Relaxed structures: KTaO3

The amount of Ag in KTaO3 was varied, by putting it in place of one Ta atom in cells of 40 and 20 atoms. In each cell the atoms and the lattice relaxed.

KTaO3 (Pm-3m), relaxed in r2SCAN+rVV10:
{"group": "Pm-3m", "cell": {"a": 3.981}, "sites": [["K", "1a", 0, 0, 0], ["O", "3c", 0, 0.5, 0.5], ["Ta", "1b", 0.5, 0.5, 0.5]]}

KTaO3 (Pm-3m), relaxed in HSEsol:
{"group": "Pm-3m", "cell": {"a": 3.96}, "sites": [["K", "1a", 0, 0, 0], ["O", "3c", 0, 0.5, 0.5], ["Ta", "1b", 0.5, 0.5, 0.5]]}

Ag substituting for Ta in KTaO3 (Pm-3m), 12.5% Ag, spin-polarized, relaxed in r2SCAN:
{"group": "Pm-3m", "cell": {"a": 7.992}, "sites": [["Ag", "1a", 0, 0, 0], ["K", "8g", 0.2472, 0.2472, 0.2472], ["O", "6e", 0, 0, 0.2573], ["O", "6f", 0.2503, 0.5, 0.5], ["O", "12h", 0, 0.2511, 0.5], ["Ta", "1b", 0.5, 0.5, 0.5], ["Ta", "3c", 0, 0.5, 0.5], ["Ta", "3d", 0, 0, 0.5]]}

Ag substituting for Ta in KTaO3 (Pm-3m), 12.5% Ag, spin-polarized, relaxed in PBEsol:
{"group": "Pm-3m", "cell": {"a": 7.987}, "sites": [["Ag", "1a", 0, 0, 0], ["K", "8g", 0.247, 0.247, 0.247], ["O", "6e", 0, 0, 0.2583], ["O", "6f", 0.2503, 0.5, 0.5], ["O", "12h", 0, 0.2514, 0.5], ["Ta", "1b", 0.5, 0.5, 0.5], ["Ta", "3c", 0, 0.5, 0.5], ["Ta", "3d", 0, 0, 0.5]]}

Ag substituting for Ta in KTaO3 (Pm-3m), 12.5% Ag, spin-polarized, relaxed in r2SCAN+rVV10 (doubtful):
{"group": "Pm-3m", "cell": {"a": 7.968}, "sites": [["Ag", "1a", 0, 0, 0], ["K", "8g", 0.2472, 0.2472, 0.2472], ["O", "6e", 0, 0, 0.2563], ["O", "6f", 0.2503, 0.5, 0.5], ["O", "12h", 0, 0.251, 0.5], ["Ta", "1b", 0.5, 0.5, 0.5], ["Ta", "3c", 0, 0.5, 0.5], ["Ta", "3d", 0, 0, 0.5]]}

Ag substituting for Ta in KTaO3 (Pm-3m), 25% Ag, spin-polarized, relaxed in r2SCAN:
{"group": "Im-3m", "cell": {"a": 8.006}, "sites": [["Ag", "2a", 0, 0, 0], ["K", "8c", 0.25, 0.25, 0.25], ["O", "12d", 0, 0.25, 0.5], ["O", "12e", 0, 0, 0.2573], ["Ta", "6b", 0, 0, 0.5]]}

Ag substituting for Ta in KTaO3 (Pm-3m), 25% Ag, spin-polarized, relaxed in PBEsol:
{"group": "Im-3m", "cell": {"a": 7.999}, "sites": [["Ag", "2a", 0, 0, 0], ["K", "8c", 0.25, 0.25, 0.25], ["O", "12d", 0, 0.25, 0.5], ["O", "12e", 0, 0, 0.2577], ["Ta", "6b", 0, 0, 0.5]]}

Ag substituting for Ta in KTaO3 (Pm-3m), 25% Ag, spin-polarized, relaxed in r2SCAN+rVV10:
{"group": "Im-3m", "cell": {"a": 7.982}, "sites": [["Ag", "2a", 0, 0, 0], ["K", "8c", 0.25, 0.25, 0.25], ["O", "12d", 0, 0.25, 0.5], ["O", "12e", 0, 0, 0.2568], ["Ta", "6b", 0, 0, 0.5]]}
